Relaxed structures: TaTe4

In TaTe4, a fraction x of the Ta atoms was replaced by Nb. Every composition used one cell of 10 atoms with 2 of these sites, and the atoms and the lattice relaxed.

TaTe4 (P4/mcc), relaxed in RPBE (VASP):
{"group": "P4/mcc", "cell": {"a": 6.725, "c": 7.016}, "sites": [["Ta", "2a", 0, 0, 0.25], ["Te", "8m", 0.1368, 0.3184, 0.5]]}

TaTe4 (P4/mcc), relaxed in PBE (CP2K):
{"group": "P4/mcc", "cell": {"a": 6.676, "c": 6.979}, "sites": [["Ta", "2a", 0, 0, 0.25], ["Te", "8m", 0.1387, 0.3206, 0.5]]}

TaNbTe8 (P422), relaxed in RPBE (VASP):
{"group": "P422", "cell": {"a": 6.716, "c": 7.03}, "sites": [["Nb", "1a", 0, 0, 0], ["Ta", "1b", 0, 0, 0.5], ["Te", "8p", 0.137, 0.3192, 0.2507]]}

TaNbTe8 (P422), relaxed in PBE (CP2K):
{"group": "P422", "cell": {"a": 6.672, "c": 7.001}, "sites": [["Nb", "1a", 0, 0, 0], ["Ta", "1b", 0, 0, 0.5], ["Te", "8p", 0.1389, 0.3214, 0.2512]]}

NbTe4 (P4/mcc), relaxed in PBE (CP2K):
{"group": "P4/mcc", "cell": {"a": 6.666, "c": 7.021}, "sites": [["Nb", "2a", 0, 0, 0.25], ["Te", "8m", 0.1393, 0.3224, 0.5]]}
